Monoclinic Pb4SSe3 from first principles

The starting structure is that of PbSe (Fm-3m), with 1/4 of the Se replaced by S in one ordered arrangement.

Method
Structure relaxed by HSE06 in our DFT code. Relaxed separately: r2SCAN (our DFT code), the machine-learned potential PET-OMAD-S and r2SCAN+rVV10 (our DFT code).

Computing times, on virtual CPUs of a shared AMD EPYC server
Method | k-points | One run
HSE06 (our DFT code) | 3×6×2 | 80 s on 4 CPUs
HSE06 (VASP) | 2×5×2 | not given
r2SCAN (our DFT code) | 3×6×2 | 47 s on 2 CPUs
r2SCAN+rVV10 (our DFT code) | 3×6×2 | 41 s on 2 CPUs
TASK (VASP) | 3×6×2 | not given
HISS (our DFT code) | 2×4×1 | 68 s on 2 CPUs
PET-OMAD-S | n/a | under 1 s on 1 CPU
One run is the wall time to compute the 16-atom cell from scratch, at fixed geometry with those k-points, plus any analysis of its bands, orbitals and charges, which differs between methods. Semilocal runs correct the energies, forces and stresses of HSE06 (VASP) for a coarse k-mesh, and a single run's time leaves them out.

Spin-orbit coupling is left out of the properties listed below, though the crystal holds Pb. The formation energy's elemental references include the S8 molecule.

Properties
Band gap (eV): HSE06 gives 0.79, r2SCAN gives 0.66, r2SCAN+rVV10 gives 0.56
Formation energy (eV/atom): HSE06 gives −0.592, r2SCAN gives −0.679, PET-OMAD-S gives −0.531, r2SCAN+rVV10 gives −0.685
Volume per atom (Å³): HSE06 gives 28.69, r2SCAN gives 28.78, PET-OMAD-S gives 27.76, r2SCAN+rVV10 gives 28.27
Bulk modulus (GPa): PET-OMAD-S gives 49
Shear modulus (GPa): PET-OMAD-S gives 23
Debye temperature from elasticity (K): PET-OMAD-S gives 183

In HSE06 the gap is direct. TASK in the program VASP disagrees on the band gap, giving 1.42 eV. PBEsol in our DFT code disagrees on the band gap, giving 0.16 eV.

Stability
The polar vibrations of monochalcogenides of Ge, Sn or Pb are sensitive to the pseudopotential, the basis and, with a narrow gap or none, the k-mesh. Under one functional, two programs can differ on them by tens of cm⁻¹, and even on whether the cell is stable, so a difference between methods needn't come from the functional. At 0 K, PBEsol in our DFT code finds no imaginary vibration at the zone centre.

Structure
The crystal is monoclinic, P21/m (No. 11), with a = 8.651 Å, b = 4.324 Å, c = 12.273 Å, β = 90.0°. Its sites are S 2e (0.624, 3/4, 0.1237); Se 2e (0.875, 1/4, 0.3743), 2e (0.375, 1/4, 0.3745), 2e (0.125, 3/4, 0.1244); Pb 2e (0.376, 1/4, 0.6292), 2e (0.126, 3/4, 0.3743), 2e (0.868, 1/4, 0.1240), 2e (0.381, 1/4, 0.1211).